Monoclinic Ir2Sb3N from first principles

Ir2Sb3N was built from IrN2 (P21/c) by replacing 75% of the N by P in an ordered pattern, then replacing P by Sb.

Method
The geometry is from r2SCAN (VASP, 520 eV cutoff) under symmetry constraints. Values from SG4 (VASP) follow a separate relaxation.

Computing times, on virtual CPUs of a shared Intel Xeon server
Method | k-points | One run
r2SCAN (VASP) | 5×5×5 | not given
r2SCAN (GPAW) | 5×5×5 | 17 min on 8 CPUs
SG4 (VASP) | 5×5×5 | not given
r2SCAN+rVV10 (VASP) | 5×5×5 | not given
HSE06 (VASP) | 3×3×3 | not given
HSE03 (VASP) | 3×3×3 | not given
One run is the wall time to compute the 12-atom cell from scratch, at fixed geometry with those k-points, plus any analysis of its bands, orbitals and charges, which differs between methods.

An atom moved by 1.0 Å as the cell relaxed, so its bonds may not be those that it was built with. The cell's proportions changed by 44% as it relaxed. SG4 is a GGA for solids, built on the semiclassical atom's expansion to fourth order.

Structure
data_Ir2Sb3N
_symmetry_space_group_name_H-M 'P21'
_symmetry_Int_Tables_number 4
_cell_length_a 5.93
_cell_length_b 5.577
_cell_length_c 7.965
_cell_angle_alpha 90
_cell_angle_beta 107.9
_cell_angle_gamma 90
loop_
_atom_site_label
_atom_site_fract_x
_atom_site_fract_y
_atom_site_fract_z
Sb1 0.1752 0.6019 0.0854
Sb2 0.8992 0.3342 0.337
Sb3 0.3192 0.0612 0.3289
N1 0.3902 0.3625 0.0007
Ir1 0.275 0.6256 0.4376
Ir2 0.7083 0.5145 0.0123

Stability
In r2SCAN it is unstable against its elements.

Properties
Formation energy (eV/atom): r2SCAN gives 0.176, SG4 gives 0.224
Volume per atom (Å³): r2SCAN gives 20.89, SG4 gives 20.34

It has no band gap in r2SCAN. The machine-learned potential SevenNet-l3i5 has no result, as it relaxes the crystal to another structure.